Relaxed structures: Zr3N4

In Zr3N4, one N atom in 16 was replaced by C or Si. All runs used one cell of 28 atoms, in which the atoms and the lattice relaxed.

C substituting for N in Zr3N4 (I41/amd), 1 in 16, spin-polarized, relaxed in PBE:
28
Lattice="4.598 -4.5981 0.0135 4.5809 4.5809 0.0001 0.0136 -0.0133 9.1868" pbc="T T T"
N 3.519 -3.52 1.084
N 1.077 -1.077 1.08
Zr 5.739 -3.455 1.168
N 5.815 -1.235 1.213
Zr 8.036 -1.158 1.168
N 3.372 1.209 1.212
Zr 2.298 -2.297 2.295
Zr 3.445 1.136 3.435
N 1.221 1.203 3.356
N 3.378 3.36 3.357
Zr 5.74 -1.159 3.455
N 3.515 -1.084 3.51
N 5.665 1.066 3.51
Zr 4.589 -4.589 4.602
Zr 3.439 -1.15 5.739
C 5.701 -1.12 5.705
N 3.53 1.051 5.656
Zr 5.731 1.143 5.739
N 3.382 -3.382 5.829
N 1.213 -1.213 5.815
Zr 2.352 2.23 6.95
Zr 3.461 -3.461 8.043
N 3.367 -1.233 7.977
N 5.814 1.214 7.977
Zr 1.164 -1.163 8.063
N 1.073 1.045 8.133
N 3.536 3.508 8.133
Zr 4.609 -0.028 9.181

Si substituting for N in Zr3N4 (I41/amd), 1 in 16, relaxed in PBE:
28
Lattice="4.6073 -4.6076 0.0455 4.6187 4.619 0.0002 0.0458 -0.0454 9.3091" pbc="T T T"
N 3.338 1.281 0.947
N 3.466 -3.466 1.067
N 1.09 -1.089 1.089
N 5.867 -1.248 1.245
Zr 5.747 -3.448 1.254
Zr 8.067 -1.129 1.254
Zr 2.272 -2.271 2.334
N 5.815 -3.431 3.397
N 8.05 -1.197 3.397
Zr 5.648 -1.028 3.369
N 3.508 -1.025 3.531
N 5.645 1.111 3.531
Zr 3.356 1.263 3.639
Zr 4.572 -4.573 4.705
N 3.62 0.999 5.712
N 1.216 -1.216 5.835
Zr 3.351 -1.151 5.774
Zr 5.77 1.268 5.774
N 3.383 -3.382 5.947
Si 6.116 -1.497 5.968
Zr 2.932 1.687 7.642
N 3.357 -1.041 7.996
N 5.659 1.262 7.996
Zr 3.547 -3.547 8.169
N 5.637 -3.608 8.322
Zr 1.189 -1.188 8.253
N 8.227 -1.018 8.322
Zr 4.732 -0.114 9.289
